Relaxed structures: Zr2PtS6

In Zr2PtS6, every Zr atom was replaced by Mo or Sn. Each began in the structure of Zr2PtS6, and the atoms and the lattice relaxed within its symmetry.

Zr2PtS6 (P-3m1), relaxed in r2SCAN+rVV10 (VASP):
{"group": "P-3m1", "cell": {"a": 3.625, "c": 16.898}, "sites": [["Pt", "1a", 0, 0, 0], ["S", "2d", "1/3", "2/3", 0.0703], ["S", "2d", "1/3", "2/3", 0.4125], ["S", "2d", "1/3", "2/3", 0.7611], ["Zr", "2c", 0, 0, 0.3258]]}

Zr2PtS6 (P-3m1), relaxed in rev-vdW-DF2 (VASP):
{"group": "P-3m1", "cell": {"a": 3.62, "c": 16.691}, "sites": [["Pt", "1a", 0, 0, 0], ["S", "2d", "1/3", "2/3", 0.0721], ["S", "2d", "1/3", "2/3", 0.4138], ["S", "2d", "1/3", "2/3", 0.7633], ["Zr", "2c", 0, 0, 0.3254]]}

Mo2PtS6 (P-3m1), unstable to distortion according to a learned potential, relaxed in rev-vdW-DF2 (VASP):
{"group": "P-3m1", "cell": {"a": 3.349, "c": 16.811}, "sites": [["Mo", "2c", 0, 0, 0.3315], ["Pt", "1a", 0, 0, 0], ["S", "2d", "1/3", "2/3", 0.0811], ["S", "2d", "1/3", "2/3", 0.4205], ["S", "2d", "1/3", "2/3", 0.7574]]}

Sn2PtS6 (P-3m1), relaxed in r2SCAN+rVV10 (VASP):
{"group": "P-3m1", "cell": {"a": 3.621, "c": 17.117}, "sites": [["Pt", "1a", 0, 0, 0], ["S", "2d", "1/3", "2/3", 0.0696], ["S", "2d", "1/3", "2/3", 0.411], ["S", "2d", "1/3", "2/3", 0.7618], ["Sn", "2c", 0, 0, 0.3246]]}

Sn2PtS6 (P-3m1), relaxed in rev-vdW-DF2 (VASP):
{"group": "P-3m1", "cell": {"a": 3.648, "c": 16.717}, "sites": [["Pt", "1a", 0, 0, 0], ["S", "2d", "1/3", "2/3", 0.0711], ["S", "2d", "1/3", "2/3", 0.4126], ["S", "2d", "1/3", "2/3", 0.7666], ["Sn", "2c", 0, 0, 0.323]]}

Mo2PtS6 (P-3m1), held on the lattice of Zr2PtS6, relaxed in r2SCAN+rVV10 (VASP):
{"group": "P-3m1", "cell": {"a": 3.625, "c": 16.898}, "sites": [["Mo", "2c", 0, 0, 0.3297], ["Pt", "1a", 0, 0, 0], ["S", "2d", "1/3", "2/3", 0.0708], ["S", "2d", "1/3", "2/3", 0.4102], ["S", "2d", "1/3", "2/3", 0.7508]]}

Mo2PtS6 (P-3m1), held on the lattice of Zr2PtS6, relaxed in rev-vdW-DF2 (VASP):
{"group": "P-3m1", "cell": {"a": 3.62, "c": 16.689}, "sites": [["Mo", "2c", 0, 0, 0.3292], ["Pt", "1a", 0, 0, 0], ["S", "2d", "1/3", "2/3", 0.0727], ["S", "2d", "1/3", "2/3", 0.4116], ["S", "2d", "1/3", "2/3", 0.7529]]}
